Relaxed structures from a DFT study of Fe on Ge's site in GeO2 (P3121)

They can include metastable forms and reference structures, such as a clean host or a free molecule. Learned potentials proposed many of the starting structures, and made any amorphous part.

A periodic cell (FeGe23O48, net moment 4 μB), relaxed in HSE06:
72
Lattice="-4.9875 -8.6387 0 -9.9751 0 0 0 0 -11.3487" pbc="T T T"
Ge -11.093 -1.968 -11.338
Ge -6.074 -1.882 -11.336
O -9.238 -4.746 -10.825
O -4.26 -4.724 -10.841
O -1.728 -0.425 -10.831
O -6.646 -0.305 -10.832
O -13.803 -7.4 -10.077
O -8.731 -7.343 -9.981
O -11.253 -3.036 -9.969
O -6.241 -2.956 -9.97
Ge -10.228 -4.34 -9.452
Ge -5.243 -4.291 -9.469
Fe -7.711 -0.009 -9.451
Ge -2.717 -0.004 -9.463
O -11.234 -5.668 -8.943
O -6.269 -5.593 -8.949
O -3.735 -1.308 -8.942
O -8.827 -1.191 -8.791
O -11.606 -8.351 -8.113
O -6.727 -8.212 -8.09
O -9.238 -3.9 -8.088
O -4.245 -3.9 -8.095
Ge -11.076 -6.751 -7.588
Ge -6.118 -6.669 -7.586
Ge -3.623 -2.368 -7.566
Ge -8.647 -2.365 -7.518
O -9.438 -6.936 -7.056
O -4.473 -6.9 -7.081
O -7 -2.625 -7.027
O -1.993 -2.618 -7.023
O -11.948 -6.118 -6.221
O -6.966 -6.033 -6.201
O -4.491 -1.711 -6.206
O -9.475 -1.772 -6.105
Ge -13.596 -6.284 -5.694
Ge -8.604 -6.266 -5.678
Ge -6.126 -1.955 -5.679
Ge -1.155 -1.972 -5.639
O -9.234 -4.733 -5.162
O -4.214 -4.739 -5.164
O -6.751 -0.421 -5.158
O -1.765 -0.423 -5.152
O -13.752 -7.346 -4.324
O -8.755 -7.329 -4.307
O -11.264 -3.036 -4.268
O -6.231 -3.009 -4.297
Ge -12.723 -8.637 -3.783
Ge -7.74 -8.634 -3.784
Ge -10.2 -4.316 -3.77
Ge -5.208 -4.316 -3.793
O -11.219 -5.624 -3.264
O -6.261 -5.6 -3.285
O -3.761 -1.306 -3.261
O -8.757 -1.29 -3.236
O -11.734 -8.214 -2.414
O -6.749 -8.21 -2.419
O -9.184 -3.901 -2.415
O -4.22 -3.908 -2.417
Ge -11.115 -6.681 -1.885
Ge -6.134 -6.669 -1.917
Ge -8.588 -2.361 -1.872
Ge -3.599 -2.373 -1.894
O -9.478 -6.931 -1.364
O -4.485 -6.889 -1.433
O -1.958 -2.605 -1.377
O -6.939 -2.539 -1.354
O -11.986 -6.007 -0.537
O -6.981 -6.026 -0.537
O -9.441 -1.754 -0.479
O -4.43 -1.713 -0.511
Ge -8.613 -6.278 -0.003
Ge -3.656 -6.264 -0.035

A periodic cell (FeGe23O48, charge +2, net moment 2 μB), relaxed in DD-RSH-CAM:
72
Lattice="-4.9875 -8.6387 0 -9.9751 0 0 0 0 -11.3487" pbc="T T T"
Ge -11.073 -1.974 -11.329
O -6.676 -0.523 -10.928
O -9.256 -4.809 -10.807
O -4.236 -4.645 -10.783
O -1.679 -0.461 -10.777
O -13.814 -7.271 -10.175
O -8.711 -7.394 -10.032
O -11.154 -3.033 -9.974
O -6.231 -3.002 -10.014
Ge -7.679 -8.637 -9.459
Ge -10.226 -4.377 -9.465
Fe -12.702 -8.624 -9.399
Ge -5.234 -4.283 -9.403
O -11.242 -5.628 -8.889
O -6.193 -5.603 -8.922
O -3.704 -1.275 -8.923
O -8.841 -1.374 -8.722
O -6.693 -8.167 -8.131
O -11.694 -8.147 -8.082
O -9.178 -3.983 -8.136
O -4.265 -3.822 -8.084
Ge -6.123 -6.658 -7.553
Ge -3.626 -2.317 -7.559
Ge -11.076 -6.649 -7.503
Ge -8.644 -2.607 -7.323
O -4.488 -6.878 -7.061
O -9.461 -6.869 -7.009
O -2.023 -2.575 -7.01
O -6.997 -2.629 -6.946
O -11.985 -6.049 -6.186
O -6.99 -6.027 -6.216
O -9.54 -1.787 -6.151
O -4.514 -1.687 -6.231
Ge -8.596 -6.255 -5.656
Ge -3.63 -6.282 -5.678
Ge -1.206 -1.966 -5.632
Ge -6.087 -1.949 -5.622
O -9.221 -4.727 -5.154
O -4.235 -4.774 -5.136
O -6.758 -0.462 -5.112
O -1.759 -0.428 -5.14
O -13.725 -7.361 -4.346
O -8.708 -7.318 -4.31
O -11.25 -3.037 -4.297
O -6.158 -3.007 -4.278
Ge -12.726 -8.631 -3.781
Ge -7.721 -8.62 -3.796
Ge -10.211 -4.308 -3.8
Ge -5.184 -4.325 -3.782
O -11.195 -5.609 -3.276
O -6.236 -5.572 -3.257
O -3.685 -1.311 -3.272
O -8.742 -1.267 -3.218
O -11.78 -8.167 -2.414
O -6.762 -8.181 -2.438
O -9.258 -3.864 -2.438
O -4.194 -3.905 -2.417
Ge -3.526 -2.387 -1.953
Ge -11.097 -6.67 -1.94
Ge -6.198 -6.654 -1.934
Ge -8.651 -2.361 -1.907
O -4.569 -6.858 -1.38
O -7.014 -2.611 -1.411
O -9.523 -6.933 -1.337
O -1.94 -2.596 -1.345
O -11.999 -6.02 -0.592
O -7.029 -6.036 -0.565
O -4.435 -1.795 -0.594
O -9.43 -1.749 -0.484
Ge -3.67 -6.029 -0.218
Ge -6.013 -2.162 -0.134
Ge -8.628 -6.305 -0.009

A periodic cell (FeGe23O48, charge +1, net moment 3 μB), relaxed in DD-RSH-CAM:
72
Lattice="-4.9875 -8.6387 0 -9.9751 0 0 0 0 -11.3487" pbc="T T T"
Ge -11.077 -1.976 -11.332
O -4.281 -4.65 -10.876
O -9.204 -4.791 -10.793
O -6.643 -0.503 -10.814
O -1.714 -0.474 -10.789
O -13.815 -7.224 -10.11
O -8.702 -7.381 -10.019
O -11.174 -3.06 -10
O -6.194 -2.991 -9.988
Ge -10.177 -4.34 -9.461
Ge -5.189 -4.299 -9.455
Fe -8.003 0 -9.458
Ge -2.688 0.001 -9.458
O -11.181 -5.648 -8.927
O -6.185 -5.578 -8.915
O -3.711 -1.259 -8.898
O -8.828 -1.412 -8.803
O -6.703 -8.162 -8.126
O -11.627 -8.134 -8.106
O -4.216 -3.847 -8.123
O -9.27 -3.988 -8.04
Ge -6.089 -6.661 -7.583
Ge -3.633 -2.335 -7.556
Ge -11.024 -6.513 -7.471
Ge -8.667 -2.474 -7.482
O -4.466 -6.912 -7.051
O -9.451 -6.871 -6.963
O -7.03 -2.627 -6.987
O -2.038 -2.585 -6.989
O -12.009 -6.047 -6.181
O -6.945 -6.045 -6.222
O -4.551 -1.72 -6.243
O -9.507 -1.83 -6.131
Ge -3.664 -6.284 -5.66
Ge -6.146 -1.972 -5.667
Ge -8.535 -6.254 -5.629
Ge -1.16 -1.989 -5.636
O -9.204 -4.765 -5.11
O -4.278 -4.776 -5.149
O -6.773 -0.455 -5.15
O -1.724 -0.455 -5.128
O -13.712 -7.36 -4.333
O -8.658 -7.338 -4.309
O -11.247 -3.071 -4.304
O -6.205 -3.003 -4.298
Ge -7.673 -8.638 -3.784
Ge -10.209 -4.33 -3.78
Ge -5.221 -4.307 -3.787
Ge -7.722 0 -3.784
O -11.192 -5.636 -3.27
O -6.256 -5.567 -3.261
O -3.668 -1.3 -3.259
O -8.722 -1.28 -3.234
O -4.216 -3.872 -2.457
O -11.761 -8.183 -2.418
O -6.713 -8.182 -2.438
O -9.267 -3.862 -2.417
Ge -11.133 -6.666 -1.901
Ge -6.146 -6.649 -1.929
Ge -8.65 -2.356 -1.907
Ge -3.549 -2.382 -1.938
O -4.519 -6.811 -1.433
O -7.022 -2.595 -1.384
O -9.538 -6.919 -1.325
O -1.958 -2.593 -1.343
O -7.025 -6.055 -0.577
O -12.017 -6.012 -0.58
O -4.466 -1.764 -0.604
O -9.453 -1.728 -0.515
Ge -3.679 -6.164 -0.084
Ge -6.038 -2.124 -0.094
Ge -8.621 -6.304 -0.011

A periodic cell (FeGe23O48, net moment 4 μB), relaxed in DD-RSH-CAM:
72
Lattice="-4.9875 -8.6387 0 -9.9751 0 0 0 0 -11.3487" pbc="T T T"
Ge -11.092 -2.024 -11.336
O -4.3 -4.676 -10.881
O -6.722 -0.44 -10.945
O -9.226 -4.811 -10.791
O -1.701 -0.512 -10.787
O -8.668 -7.378 -10.031
O -13.781 -7.226 -10.032
O -11.19 -3.092 -9.986
O -6.231 -2.959 -10.016
Ge -7.66 -8.637 -9.466
Fe -12.654 -8.538 -9.508
Ge -10.227 -4.409 -9.461
Ge -5.237 -4.26 -9.503
O -11.194 -5.683 -8.881
O -6.233 -5.532 -8.918
O -3.685 -1.254 -8.898
O -8.868 -1.34 -8.778
O -4.248 -3.834 -8.158
O -6.674 -8.144 -8.149
O -9.212 -3.958 -8.124
O -11.718 -8.226 -7.983
Ge -6.097 -6.624 -7.599
Ge -3.644 -2.345 -7.58
Ge -11.104 -6.73 -7.499
Ge -8.655 -2.528 -7.416
O -9.474 -6.88 -6.984
O -4.496 -6.869 -7.041
O -7.028 -2.632 -6.967
O -2.049 -2.594 -6.994
O -11.98 -6.028 -6.187
O -6.982 -6.038 -6.241
O -9.55 -1.778 -6.187
O -4.536 -1.725 -6.248
Ge -13.598 -6.278 -5.683
Ge -8.578 -6.265 -5.664
Ge -6.122 -1.949 -5.656
Ge -1.197 -1.988 -5.636
O -4.255 -4.776 -5.15
O -9.183 -4.747 -5.118
O -6.769 -0.467 -5.108
O -1.75 -0.462 -5.115
O -13.724 -7.367 -4.356
O -8.673 -7.331 -4.32
O -11.219 -3.073 -4.315
O -6.189 -3.014 -4.317
Ge -12.726 -8.63 -3.767
Ge -7.696 -8.623 -3.768
Ge -10.186 -4.333 -3.776
Ge -5.203 -4.315 -3.796
O -11.173 -5.624 -3.25
O -6.236 -5.571 -3.258
O -8.728 -1.272 -3.194
O -3.68 -1.289 -3.237
O -4.188 -3.878 -2.484
O -11.744 -8.161 -2.445
O -6.711 -8.164 -2.443
O -9.227 -3.861 -2.434
Ge -11.141 -6.662 -1.877
Ge -6.123 -6.642 -1.919
Ge -8.593 -2.37 -1.874
Ge -3.586 -2.382 -1.909
O -4.508 -6.823 -1.402
O -6.974 -2.623 -1.381
O -9.533 -6.913 -1.335
O -1.98 -2.61 -1.35
O -7.02 -6.053 -0.578
O -12.026 -5.985 -0.573
O -4.468 -1.777 -0.575
O -9.462 -1.821 -0.488
Ge -6.098 -1.935 -0.062
Ge -8.617 -6.307 -0.02
Ge -3.673 -6.205 -0.025
